Relaxed structures: CrGe

Biaxial strain was applied to CrGe in the (001) plane. Positive strain is tensile. The atoms and the rest of the lattice relaxed, so that the only stress is the imposed one.

CrGe (P213), spin-polarized, relaxed in r2SCAN (our DFT code):
{"group": "P2_13", "cell": {"a": 4.809}, "sites": [["Cr", "4a", 0.1125, 0.1125, 0.1125], ["Ge", "4a", 0.0913, 0.5913, 0.9087]]}

CrGe (P213), spin-polarized, relaxed in MS-PBEl (VASP):
{"group": "P2_13", "cell": {"a": 4.789}, "sites": [["Cr", "4a", 0.1115, 0.1115, 0.1115], ["Ge", "4a", 0.0914, 0.5914, 0.9086]]}

CrGe (P213), spin-polarized, relaxed in HISS (our DFT code) (doubtful):
{"group": "P2_13", "cell": {"a": 5.127}, "sites": [["Cr", "4a", 0.1052, 0.1052, 0.1052], ["Ge", "4a", 0.0958, 0.5958, 0.9042]]}

CrGe (P213), spin-polarized, relaxed in LDA (CP2K):
{"group": "P2_13", "cell": {"a": 4.648}, "sites": [["Cr", "4a", 0.1129, 0.1129, 0.1129], ["Ge", "4a", 0.0948, 0.5948, 0.9052]]}

CrGe (P213), +0.5% biaxial strain in the (001) plane, spin-polarized, relaxed in r2SCAN (our DFT code):
{"group": "P2_12_12_1", "cell": {"a": 4.798, "b": 4.833, "c": 4.833}, "sites": [["Cr", "4a", 0.1121, 0.1132, 0.1127], ["Ge", "4a", 0.0909, 0.5909, 0.9085]]}

CrGe (P213), +0.5% biaxial strain in the (001) plane, spin-polarized, relaxed in PBEsol (our DFT code):
{"group": "P2_12_12_1", "cell": {"a": 4.684, "b": 4.724, "c": 4.724}, "sites": [["Cr", "4a", 0.1122, 0.1138, 0.1118], ["Ge", "4a", 0.0951, 0.5959, 0.9052]]}

CrGe (P213), +0.5% biaxial strain in the (001) plane, spin-polarized, relaxed in HISS (our DFT code) (doubtful):
{"group": "P2_12_12_1", "cell": {"a": 5.084, "b": 5.155, "c": 5.155}, "sites": [["Cr", "4a", 0.1024, 0.1077, 0.1044], ["Ge", "4a", 0.0927, 0.5987, 0.9042]]}

CrGe (P213), +1% biaxial strain in the (001) plane, spin-polarized, relaxed in r2SCAN (our DFT code):
{"group": "P2_12_12_1", "cell": {"a": 4.786, "b": 4.857, "c": 4.857}, "sites": [["Cr", "4a", 0.1118, 0.114, 0.113], ["Ge", "4a", 0.0905, 0.5905, 0.9082]]}

CrGe (P213), +1% biaxial strain in the (001) plane, spin-polarized, relaxed in PBEsol (our DFT code):
{"group": "P2_12_12_1", "cell": {"a": 4.669, "b": 4.747, "c": 4.747}, "sites": [["Cr", "4a", 0.112, 0.1153, 0.1111], ["Ge", "4a", 0.0948, 0.5965, 0.9057]]}

CrGe (P213), +1% biaxial strain in the (001) plane, spin-polarized, relaxed in HISS (our DFT code) (doubtful):
{"group": "P2_12_12_1", "cell": {"a": 5.052, "b": 5.181, "c": 5.181}, "sites": [["Cr", "4a", 0.1002, 0.1094, 0.1038], ["Ge", "4a", 0.0906, 0.6008, 0.9042]]}

CrGe (P213), +1.5% biaxial strain in the (001) plane, spin-polarized, relaxed in r2SCAN (our DFT code):
{"group": "P2_12_12_1", "cell": {"a": 4.774, "b": 4.881, "c": 4.881}, "sites": [["Cr", "4a", 0.1114, 0.1147, 0.1133], ["Ge", "4a", 0.0902, 0.5901, 0.9078]]}

CrGe (P213), +1.5% biaxial strain in the (001) plane, spin-polarized, relaxed in PBEsol (our DFT code):
{"group": "P2_12_12_1", "cell": {"a": 4.653, "b": 4.771, "c": 4.771}, "sites": [["Cr", "4a", 0.1118, 0.1167, 0.1105], ["Ge", "4a", 0.0944, 0.597, 0.9062]]}

CrGe (P213), +1.5% biaxial strain in the (001) plane, spin-polarized, relaxed in MS-PBEl (VASP):
{"group": "P2_12_12_1", "cell": {"a": 4.743, "b": 4.861, "c": 4.861}, "sites": [["Cr", "4a", 0.1121, 0.1131, 0.1113], ["Ge", "4a", 0.0954, 0.5892, 0.9101]]}

CrGe (P213), +1.5% biaxial strain in the (001) plane, spin-polarized, relaxed in HSE06 (our DFT code) (doubtful):
{"group": "P2_12_12_1", "cell": {"a": 4.962, "b": 5.128, "c": 5.128}, "sites": [["Cr", "4a", 0.0992, 0.1151, 0.1158], ["Ge", "4a", 0.0819, 0.5945, 0.8976]]}

CrGe (P213), +1.5% biaxial strain in the (001) plane, spin-polarized, relaxed in HISS (our DFT code) (doubtful):
{"group": "P2_12_12_1", "cell": {"a": 5.022, "b": 5.206, "c": 5.206}, "sites": [["Cr", "4a", 0.0982, 0.1109, 0.1034], ["Ge", "4a", 0.0887, 0.603, 0.9043]]}

CrGe (P213), +1.5% biaxial strain in the (001) plane, spin-polarized, relaxed in LDA (CP2K):
{"group": "P2_12_12_1", "cell": {"a": 4.602, "b": 4.718, "c": 4.718}, "sites": [["Cr", "4a", 0.1122, 0.117, 0.1111], ["Ge", "4a", 0.0939, 0.5963, 0.9066]]}

CrGe (P213), +1.5% biaxial strain in the (001) plane, other dimensions held, spin-polarized, relaxed in r2SCAN (our DFT code):
{"group": "P2_12_12_1", "cell": {"a": 4.809, "b": 4.881, "c": 4.881}, "sites": [["Cr", "4a", 0.1123, 0.1144, 0.1135], ["Ge", "4a", 0.0904, 0.5901, 0.9084]]}

CrGe (P213), +1.5% biaxial strain in the (001) plane, other dimensions held, spin-polarized, relaxed in PBEsol (our DFT code):
{"group": "P2_12_12_1", "cell": {"a": 4.7, "b": 4.771, "c": 4.771}, "sites": [["Cr", "4a", 0.1126, 0.1154, 0.1118], ["Ge", "4a", 0.0946, 0.5961, 0.9058]]}

CrGe (P213), +1.5% biaxial strain in the (001) plane, other dimensions held, spin-polarized, relaxed in HISS (our DFT code) (doubtful):
{"group": "P2_12_12_1", "cell": {"a": 5.129, "b": 5.206, "c": 5.206}, "sites": [["Cr", "4a", 0.0998, 0.1049, 0.1008], ["Ge", "4a", 0.0944, 0.6006, 0.9035]]}
